Crystal record: Zr8NiPtAl2 (P422)

Zr8NiPtAl2 was derived from Zr4NiGa (P4/mcc) by replacing 50% of the Ni by Cu in an ordered pattern, then replacing Cu by Pt, then replacing Ga by Al.

The geometry is from r2SCAN (our DFT code, 500 eV cutoff) under symmetry constraints. Values from the hybrid HSE06 (our DFT code), PBEsol (our DFT code) and the machine-learned potential SevenNet-l3i5 follow a separate relaxation.

Computing times, on virtual CPUs of a shared Intel Xeon server
Method | k-points | One run
r2SCAN (our DFT code) | 5×5×6 | 2.5 min on 1 CPU
r2SCAN (VASP) | 5×5×6 | not given
PBEsol (our DFT code) | 5×5×6 | 95 s on 1 CPU
r2SCAN (our DFT code, second run) | 5×5×6 | 95 s on 1 CPU
HSE03 (our DFT code) | 5×5×6 | 1.8 min on 8 CPUs
HSE06 (our DFT code) | 5×5×6 | 3.6 min on 8 CPUs
SevenNet-l3i5 | n/a | under 1 s on 1 CPU
One run is the wall time to compute the 12-atom cell from scratch, at fixed geometry with those k-points, plus any analysis of its bands, orbitals and charges, which differs between methods.

The properties listed below are for a state with no moment on Ni. HSE06 tends to make a metal's bands too wide and its moments too large, so a GGA is often nearer to measurement. The density of states is a broadened average over interpolated bands, and can be 20% or more from the value at the Fermi level itself. The k-mesh alone can make changes of about 3% in the density of states, so its trend here is hardly resolved.

Method | Formation energy (eV/atom) | Volume per atom (Å³) | Density of states within 0.4 eV of E_F (states/eV per atom)
r2SCAN | −0.462 | 20.20 | 1.20
HSE06 | −0.448 | 20.12 | 0.96
PBEsol | −0.432 | 19.59 | 1.27
SevenNet-l3i5 | −0.420 | 20.38 | n/a

It has no band gap in r2SCAN, and the states at the Fermi level are mainly Zr d. It has none in HSE03 or HSE06 either.

At 0 K, SevenNet-l3i5 finds no imaginary vibration in a supercell of 24 atoms.

The crystal is tetragonal, P422 (No. 89), with a = 6.736 Å, c = 5.344 Å. Its sites are Pt 1a (0, 0, 0); Ni 1b (0, 0, 1/2); Al 1c (1/2, 1/2, 0), 1d (1/2, 1/2, 1/2); Zr 8p (0.336, 0.151, 0.257).